Relaxed structures: InGaPAs

The amount of Te in InGaPAs was varied, by putting it in place of one As atom (next to 3 Ga and 1 In) in cells of 32 and 16 atoms. In each cell the atoms and the lattice relaxed.

InGaPAs (Cm), relaxed in PBE (VASP):
{"group": "Cm", "cell": {"a": 13.694, "b": 4.126, "c": 7.181, "beta": 99.81}, "sites": [["As", "2a", 0.0589, 0, 0.7015], ["As", "2a", 0.0668, 0.5, 0.1742], ["Ga", "2a", 0.252, 0.5, 0.2454], ["Ga", "2a", 0.4985, 0.5, 0.0048], ["In", "2a", 0.2556, 0, 0.7561], ["In", "2a", 0.4939, 0, 0.492], ["P", "2a", 0.3033, 0, 0.4196], ["P", "2a", 0.321, 0.5, 0.9564]]}

Te substituting for As (next to 3 Ga and 1 In) in InGaPAs (Cm), 12.5% Te, relaxed in PBE (VASP):
32
Lattice="-6.919 -6.2708 -0.0395 -5.6673 2.052 -7.1204 8.1467 -2.1017 -7.1037" pbc="T T T"
In -1.383 -4.246 -12.506
As 1.294 -0.041 -12.067
In -4.982 -4.214 -10.642
In 1.92 -2.151 -10.617
P -2.459 -4.184 -10.124
P 4.448 -2.128 -10.111
P -2.417 -0.036 -10.104
Ga -2.172 -6.3 -8.945
Ga -8.852 -4.236 -8.918
Ga -1.965 -2.117 -8.867
Te 0.526 -6.282 -8.379
As -6.387 -4.209 -8.387
As 0.516 -2.074 -8.369
Ga -5.665 -6.285 -7.188
Ga -5.644 -2.14 -7.185
Ga 1.331 -4.014 -7.056
Ga -5.575 1.861 -7.05
P -3.287 -6.286 -6.806
P -10.13 -4.226 -6.837
P 3.692 -4.184 -6.789
P -3.263 -2.108 -6.814
In -2.591 -4.188 -5.423
In 4.325 -2.103 -5.372
In -2.595 -0.041 -5.384
As 0.042 -4.17 -4.976
As -6.88 -2.091 -5.041
As 0.046 -0.053 -4.995
In -6.095 -4.204 -3.717
In 0.725 -2.102 -3.487
P -3.635 -4.184 -3.011
Ga -3.198 -2.095 -1.772
As -0.719 -2.123 -1.263

Te substituting for As (next to 3 Ga and 1 In) in InGaPAs (Cm), 25% Te, relaxed in PBE (VASP):
16
Lattice="6.9774 2.1076 0.0177 -0.0045 8.4454 -0.0053 -1.2514 4.2188 7.1565" pbc="T T T"
Ga 0.084 4.386 0.058
Ga 0.092 8.283 0.058
P 2.469 8.432 0.334
P 2.453 4.231 0.353
In 3.086 2.098 1.752
In 3.123 6.345 1.753
As 5.77 6.3 2.169
As 5.754 10.58 2.16
In -0.445 6.335 3.465
In -0.519 10.555 3.639
P 2.006 10.573 4.148
P 2.027 6.31 4.155
Ga 2.278 8.449 5.329
Ga 2.484 12.653 5.396
Te 5.003 8.436 5.921
As 4.997 12.662 5.898
